Relaxed structures: Ba4PbTi5O15

In Ba4PbTi5O15, every Ti atom was replaced by Sn or Hf. Each began in the structure of Ba4PbTi5O15, and the atoms and the lattice relaxed within its symmetry.

Ba4PbSn5O15 (P4/mmm), held on the lattice of Ba4PbTi5O15, relaxed in PBE (Quantum ESPRESSO):
{"group": "P4/mmm", "cell": {"a": 4.007, "c": 20.019}, "sites": [["Ba", "2g", 0, 0, 0.1986], ["Ba", "2g", 0, 0, 0.3996], ["O", "1c", 0.5, 0.5, 0], ["O", "2e", 0, 0.5, 0.5], ["O", "2h", 0.5, 0.5, 0.199], ["O", "2h", 0.5, 0.5, 0.3996], ["O", "4i", 0, 0.5, 0.0985], ["O", "4i", 0, 0.5, 0.2992], ["Pb", "1a", 0, 0, 0], ["Sn", "1d", 0.5, 0.5, 0.5], ["Sn", "2h", 0.5, 0.5, 0.0988], ["Sn", "2h", 0.5, 0.5, 0.2993]]}
